Relaxed structures: TaW2S2Se4

Hydrostatic pressure was applied to TaW2S2Se4. The atoms and the lattice relaxed at each pressure.

TaW2S2Se4 (P3m1), unstable to distortion according to a learned potential, relaxed in r2SCAN+D3(BJ):
{"group": "P3m1", "cell": {"a": 3.306, "c": 19.638}, "sites": [["S", "1b", "1/3", "2/3", 0.079], ["S", "1b", "1/3", "2/3", 0.9206], ["Se", "1a", 0, 0, 0.5937], ["Se", "1a", 0, 0, 0.7627], ["Se", "1b", "1/3", "2/3", 0.263], ["Se", "1b", "1/3", "2/3", 0.432], ["Ta", "1a", 0, 0, 0.9999], ["W", "1a", 0, 0, 0.3476], ["W", "1b", "1/3", "2/3", 0.6781]]}

TaW2S2Se4 (P3m1), unstable to distortion according to a learned potential, relaxed in rVV10:
{"group": "P3m1", "cell": {"a": 3.355, "c": 19.727}, "sites": [["S", "1b", "1/3", "2/3", 0.0807], ["S", "1b", "1/3", "2/3", 0.9208], ["Se", "1a", 0, 0, 0.5927], ["Se", "1a", 0, 0, 0.7645], ["Se", "1b", "1/3", "2/3", 0.2602], ["Se", "1b", "1/3", "2/3", 0.432], ["Ta", "1a", 0, 0, 0.0009], ["W", "1a", 0, 0, 0.3462], ["W", "1b", "1/3", "2/3", 0.6785]]}

TaW2S2Se4 (P3m1), unstable to distortion according to a learned potential, relaxed in HSE06+D3(BJ):
{"group": "P3m1", "cell": {"a": 3.252, "c": 18.88}, "sites": [["S", "1b", "1/3", "2/3", 0.082], ["S", "1b", "1/3", "2/3", 0.9169], ["Se", "1a", 0, 0, 0.5897], ["Se", "1a", 0, 0, 0.7656], ["Se", "1b", "1/3", "2/3", 0.2605], ["Se", "1b", "1/3", "2/3", 0.4365], ["Ta", "1a", 0, 0, 0.9996], ["W", "1a", 0, 0, 0.3486], ["W", "1b", "1/3", "2/3", 0.6775]]}

TaW2S2Se4 (P3m1), at 1 GPa, relaxed in r2SCAN+D3(BJ):
{"group": "P3m1", "cell": {"a": 3.295, "c": 19.337}, "sites": [["S", "1b", "1/3", "2/3", 0.0806], ["S", "1b", "1/3", "2/3", 0.9197], ["Se", "1a", 0, 0, 0.5923], ["Se", "1a", 0, 0, 0.7641], ["Se", "1b", "1/3", "2/3", 0.2613], ["Se", "1b", "1/3", "2/3", 0.4331], ["Ta", "1a", 0, 0, 0.0003], ["W", "1a", 0, 0, 0.3472], ["W", "1b", "1/3", "2/3", 0.6781]]}

TaW2S2Se4 (P3m1), at 1 GPa, relaxed in rVV10:
{"group": "P3m1", "cell": {"a": 3.343, "c": 19.455}, "sites": [["S", "1b", "1/3", "2/3", 0.0821], ["S", "1b", "1/3", "2/3", 0.9198], ["Se", "1a", 0, 0, 0.5915], ["Se", "1a", 0, 0, 0.7658], ["Se", "1b", "1/3", "2/3", 0.2588], ["Se", "1b", "1/3", "2/3", 0.4331], ["Ta", "1a", 0, 0, 0.0012], ["W", "1a", 0, 0, 0.346], ["W", "1b", "1/3", "2/3", 0.6785]]}

TaW2S2Se4 (P3m1), at 1 GPa, relaxed in HSE06+D3(BJ):
{"group": "P3m1", "cell": {"a": 3.242, "c": 18.703}, "sites": [["S", "1b", "1/3", "2/3", 0.0829], ["S", "1b", "1/3", "2/3", 0.9162], ["Se", "1a", 0, 0, 0.5888], ["Se", "1a", 0, 0, 0.7665], ["Se", "1b", "1/3", "2/3", 0.2594], ["Se", "1b", "1/3", "2/3", 0.4372], ["Ta", "1a", 0, 0, 0.9997], ["W", "1a", 0, 0, 0.3484], ["W", "1b", "1/3", "2/3", 0.6775]]}

TaW2S2Se4 (P3m1), at 2 GPa, relaxed in r2SCAN+D3(BJ):
{"group": "P3m1", "cell": {"a": 3.285, "c": 19.113}, "sites": [["S", "1b", "1/3", "2/3", 0.0818], ["S", "1b", "1/3", "2/3", 0.9188], ["Se", "1a", 0, 0, 0.5913], ["Se", "1a", 0, 0, 0.7651], ["Se", "1b", "1/3", "2/3", 0.2601], ["Se", "1b", "1/3", "2/3", 0.434], ["Ta", "1a", 0, 0, 0.0005], ["W", "1a", 0, 0, 0.3471], ["W", "1b", "1/3", "2/3", 0.6781]]}

TaW2S2Se4 (P3m1), at 2 GPa, relaxed in rVV10:
{"group": "P3m1", "cell": {"a": 3.332, "c": 19.249}, "sites": [["S", "1b", "1/3", "2/3", 0.0831], ["S", "1b", "1/3", "2/3", 0.919], ["Se", "1a", 0, 0, 0.5905], ["Se", "1a", 0, 0, 0.7668], ["Se", "1b", "1/3", "2/3", 0.2577], ["Se", "1b", "1/3", "2/3", 0.434], ["Ta", "1a", 0, 0, 0.0013], ["W", "1a", 0, 0, 0.3459], ["W", "1b", "1/3", "2/3", 0.6785]]}

TaW2S2Se4 (P3m1), at 2 GPa, relaxed in HSE06+D3(BJ):
{"group": "P3m1", "cell": {"a": 3.233, "c": 18.564}, "sites": [["S", "1b", "1/3", "2/3", 0.0837], ["S", "1b", "1/3", "2/3", 0.9156], ["Se", "1a", 0, 0, 0.5882], ["Se", "1a", 0, 0, 0.7673], ["Se", "1b", "1/3", "2/3", 0.2585], ["Se", "1b", "1/3", "2/3", 0.4377], ["Ta", "1a", 0, 0, 0.9999], ["W", "1a", 0, 0, 0.3482], ["W", "1b", "1/3", "2/3", 0.6775]]}

TaW2S2Se4 (P3m1), at 4 GPa, relaxed in r2SCAN+D3(BJ):
{"group": "P3m1", "cell": {"a": 3.266, "c": 18.785}, "sites": [["S", "1b", "1/3", "2/3", 0.0834], ["S", "1b", "1/3", "2/3", 0.9175], ["Se", "1a", 0, 0, 0.5897], ["Se", "1a", 0, 0, 0.7668], ["Se", "1b", "1/3", "2/3", 0.2583], ["Se", "1b", "1/3", "2/3", 0.4354], ["Ta", "1a", 0, 0, 0.0007], ["W", "1a", 0, 0, 0.3469], ["W", "1b", "1/3", "2/3", 0.678]]}

TaW2S2Se4 (P3m1), at 4 GPa, relaxed in rVV10:
{"group": "P3m1", "cell": {"a": 3.311, "c": 18.938}, "sites": [["S", "1b", "1/3", "2/3", 0.0845], ["S", "1b", "1/3", "2/3", 0.9176], ["Se", "1a", 0, 0, 0.589], ["Se", "1a", 0, 0, 0.7684], ["Se", "1b", "1/3", "2/3", 0.256], ["Se", "1b", "1/3", "2/3", 0.4354], ["Ta", "1a", 0, 0, 0.0014], ["W", "1a", 0, 0, 0.3457], ["W", "1b", "1/3", "2/3", 0.6785]]}

TaW2S2Se4 (P3m1), at 4 GPa, relaxed in HSE06+D3(BJ):
{"group": "P3m1", "cell": {"a": 3.215, "c": 18.331}, "sites": [["S", "1b", "1/3", "2/3", 0.0849], ["S", "1b", "1/3", "2/3", 0.9146], ["Se", "1a", 0, 0, 0.587], ["Se", "1a", 0, 0, 0.7686], ["Se", "1b", "1/3", "2/3", 0.2571], ["Se", "1b", "1/3", "2/3", 0.4388], ["Ta", "1a", 0, 0, 0.0001], ["W", "1a", 0, 0, 0.348], ["W", "1b", "1/3", "2/3", 0.6776]]}
